Hf3ZrN4 (Pmmm)

The starting structure is that of HfN (Fm-3m), with 1/4 of the Hf replaced by Zr in one ordered arrangement.

We optimised the atoms and lattice with plane-wave r2SCAN in VASP, keeping the symmetry. For comparison we relaxed it with PBEsol (VASP) and the machine-learned potential MACE-MPA-0.

Computing times, on virtual CPUs of a shared Intel Xeon server
Method | k-points | One run
r2SCAN (VASP) | 12×9×6 | not given
r2SCAN (GPAW) | 12×9×6 | 11 min on 8 CPUs
PBEsol (VASP) | 12×9×6 | not given
rSCAN (GPAW) | 12×9×6 | 8.2 min on 8 CPUs
MACE-MPA-0 | n/a | under 1 s on 1 CPU
One run is the wall time to compute the 8-atom cell from scratch, at fixed geometry with those k-points, plus any analysis of its bands, orbitals and charges, which differs between methods.

The density of states is a broadened average over interpolated bands, and can be 20% or more from the value at the Fermi level itself.

Property | Method and value
Formation energy (eV/atom) | r2SCAN gives −1.992, PBEsol gives −1.982, MACE-MPA-0 gives −1.802
Bulk modulus (GPa) | PBEsol gives 286, MACE-MPA-0 gives 272
Density of states within 0.4 eV of E_F (states/eV per atom) | r2SCAN gives 0.29, PBEsol gives 0.30
Shear modulus (GPa) | PBEsol gives 173, MACE-MPA-0 gives 128

At 0 K, MACE-MPA-0 finds no imaginary vibration in a supercell of 32 atoms.

data_Hf3ZrN4
_symmetry_space_group_name_H-M 'Pmmm'
_symmetry_Int_Tables_number 47
_cell_length_a 3.199
_cell_length_b 4.532
_cell_length_c 6.418
_cell_angle_alpha 90
_cell_angle_beta 90
_cell_angle_gamma 90
loop_
_atom_site_label
_atom_site_fract_x
_atom_site_fract_y
_atom_site_fract_z
N1 0 0.5 0.2408
N2 0.5 0 0.5
N3 0.5 0 0
Zr1 0.5 0.5 0.5
Hf1 0 0 0.2531
Hf2 0.5 0.5 0